Ca2Si2S3Te3 (C2/m)

This crystal was derived from Cd2Si2S3Te3 (C2/m; itself made from Sb2Te3 by substitution) by replacing Cd by Ca.

Method
We optimised the atoms and lattice with plane-wave rev-vdW-DF2 in VASP, keeping the symmetry.

Computing times, on virtual CPUs of a shared server
Method | k-points | One run
rev-vdW-DF2 (VASP) | 8×5×8 | 2.6 min on 12 CPUs
One run is the wall time to compute the 10-atom cell from scratch, at fixed geometry with those k-points, plus any analysis of its bands, orbitals and charges, which differs between methods.

The cell's proportions changed by 33% as it relaxed. A machine-learned potential finds that this structure, once disturbed, distorts and gains at least 23 meV per atom. The density of states is a broadened average over interpolated bands, and can be 20% or more from the value at the Fermi level itself. In a related crystal, the density of states at E_F still moved on a denser k-mesh. The formation energy's elemental references include the S8 molecule.

Structure
The crystal is monoclinic, C2/m (No. 12), with a = 16.926 Å, b = 3.923 Å, c = 8.150 Å, β = 115.0°. Its sites are Si 4i (0.5961, 0, 0.189); S 4i (0.6876, 0, 0.067), 2a (0, 0, 0); Ca 4i (0.1222, 0, 0.810); Te 4i (0.1676, 0, 0.448), 2d (0, 1/2, 1/2).

Stability
At 0 K, local-orbital LDA in the program CP2K finds it unstable, with imaginary vibration at the zone centre (down to 97i cm⁻¹).

Properties
Property | rev-vdW-DF2
Formation energy (eV/atom) | −0.827
Volume per atom (Å³) | 24.53
Density of states at E_F (states/eV per atom) | 0.33

It has no band gap in rev-vdW-DF2, and the states at the Fermi level are mainly Te p.